Relaxed structures: Al4SnSiSe2

In Al4SnSiSe2, every Se atom was replaced by S or Te. Each began in the structure of Al4SnSiSe2, and the atoms and the lattice relaxed within its symmetry.

Al4SnSiS2 (I-4), relaxed in r2SCAN (our DFT code):
{"group": "I-4", "cell": {"a": 5.673, "c": 11.521}, "sites": [["Al", "8g", 0.2363, 0.2612, 0.88], ["S", "2b", 0, 0, 0.5], ["S", "2d", 0, 0.5, 0.75], ["Si", "2a", 0, 0, 0], ["Sn", "2c", 0, 0.5, 0.25]]}

Al4SnSiS2 (I-4), relaxed in LDA (GPAW):
{"group": "I-4", "cell": {"a": 5.617, "c": 11.379}, "sites": [["Al", "8g", 0.2366, 0.263, 0.88], ["S", "2b", 0, 0, 0.5], ["S", "2d", 0, 0.5, 0.75], ["Si", "2a", 0, 0, 0], ["Sn", "2c", 0, 0.5, 0.25]]}

Al4SnSiS2 (I-4), relaxed in r2SCAN-L (VASP):
{"group": "I-4", "cell": {"a": 5.659, "c": 11.488}, "sites": [["Al", "8g", 0.2357, 0.2613, 0.8802], ["S", "2b", 0, 0, 0.5], ["S", "2d", 0, 0.5, 0.75], ["Si", "2a", 0, 0, 0], ["Sn", "2c", 0, 0.5, 0.25]]}

Al4SnSiTe2 (I-4), relaxed in r2SCAN (our DFT code):
{"group": "I-4", "cell": {"a": 6.087, "c": 12.234}, "sites": [["Al", "8g", 0.2182, 0.7643, 0.12], ["Si", "2a", 0, 0, 0], ["Sn", "2c", 0, 0.5, 0.25], ["Te", "2b", 0, 0, 0.5], ["Te", "2d", 0, 0.5, 0.75]]}

Al4SnSiTe2 (I-4), relaxed in LDA (GPAW):
{"group": "I-4", "cell": {"a": 6.013, "c": 12.086}, "sites": [["Al", "8g", 0.2195, 0.7637, 0.1202], ["Si", "2a", 0, 0, 0], ["Sn", "2c", 0, 0.5, 0.25], ["Te", "2b", 0, 0, 0.5], ["Te", "2d", 0, 0.5, 0.75]]}

Al4SnSiTe2 (I-4), relaxed in r2SCAN-L (VASP):
{"group": "I-4", "cell": {"a": 6.075, "c": 12.206}, "sites": [["Al", "8g", 0.2181, 0.765, 0.1196], ["Si", "2a", 0, 0, 0], ["Sn", "2c", 0, 0.5, 0.25], ["Te", "2b", 0, 0, 0.5], ["Te", "2d", 0, 0.5, 0.75]]}

Al4SnSiTe2 (I-4), held on the lattice of Al4SnSiSe2, relaxed in r2SCAN (our DFT code):
{"group": "I-4", "cell": {"a": 5.833, "c": 11.812}, "sites": [["Al", "8g", 0.2212, 0.7643, 0.1198], ["Si", "2a", 0, 0, 0], ["Sn", "2c", 0, 0.5, 0.25], ["Te", "2b", 0, 0, 0.5], ["Te", "2d", 0, 0.5, 0.75]]}

Al4SnSiTe2 (I-4), held on the lattice of Al4SnSiSe2, relaxed in LDA (GPAW):
{"group": "I-4", "cell": {"a": 5.775, "c": 11.673}, "sites": [["Al", "8g", 0.2219, 0.7638, 0.1199], ["Si", "2a", 0, 0, 0], ["Sn", "2c", 0, 0.5, 0.25], ["Te", "2b", 0, 0, 0.5], ["Te", "2d", 0, 0.5, 0.75]]}

Al4SnSiTe2 (I-4), held on the lattice of Al4SnSiSe2, relaxed in r2SCAN-L (VASP):
{"group": "I-4", "cell": {"a": 5.822, "c": 11.796}, "sites": [["Al", "8g", 0.2214, 0.7648, 0.1195], ["Si", "2a", 0, 0, 0], ["Sn", "2c", 0, 0.5, 0.25], ["Te", "2b", 0, 0, 0.5], ["Te", "2d", 0, 0.5, 0.75]]}
